Computed properties of NiCu2Sn4 (C2/m)

The starting structure is a calculated one from the Alexandria database (agm005883910).

How was it computed?
The geometry is from r2SCAN (500 eV cutoff) under symmetry constraints. Values from the hybrid HSE06 and PBEsol follow a separate relaxation.

Computing times, on virtual CPUs of a shared AMD EPYC server
Method | k-points | One run
r2SCAN | 10×10×7 | 2.3 min on 1 CPU
PBEsol | 10×10×7 | 96 s on 1 CPU
r2SCAN (second run) | 10×10×7 | 1.8 min on 1 CPU
HSE06 | 8×8×6 | 68 s on 8 CPUs
HSE12 | 8×8×6 | 63 s on 8 CPUs
One run is the wall time to compute the 7-atom cell from scratch, at fixed geometry with those k-points, plus any analysis of its bands, orbitals and charges, which differs between methods.

The properties listed below are for a state with no moment on Ni. HSE06 tends to make a metal's bands too wide and its moments too large, so a GGA is often nearer to measurement. The density of states is a broadened average over interpolated bands, and can be 20% or more from the value at the Fermi level itself.

Where are the atoms?
The crystal is monoclinic (C2/m). Its primitive cell in POSCAR format:
NiCu2Sn4
1.0
6.1802 -2.0722 0.0353
6.1802 2.0722 0.0353
-1.4407 0 5.166
Ni Cu Sn
1 2 4
Direct
0 0 0
0.2152 0.2152 0.3489
0.7848 0.7848 0.6511
0.1715 0.1715 0.8235
0.8285 0.8285 0.1765
0.4388 0.4388 0.7004
0.5612 0.5612 0.2996

What does the calculation predict?
Property | Method and value
Formation energy (eV/atom) | r2SCAN gives −0.019, HSE06 gives −0.086, PBEsol gives −0.123
Volume per atom (Å³) | r2SCAN gives 18.93, HSE06 gives 19.06, PBEsol gives 18.58
Bulk modulus (GPa) | r2SCAN gives 90, HSE06 gives 86, PBEsol gives 94
Density of states at E_F (states/eV per atom) | r2SCAN gives 0.32, HSE06 gives 0.28, PBEsol gives 0.35
Shear modulus (GPa) | r2SCAN gives 42, HSE06 gives 42, PBEsol gives 40
Debye temperature from elasticity (K) | r2SCAN gives 280, HSE06 gives 281, PBEsol gives 274

It has no band gap in r2SCAN. It has none in HSE06 or HSE12 either.

What is known of its stability?
At 0 K, PBEsol finds no imaginary vibration at the zone centre.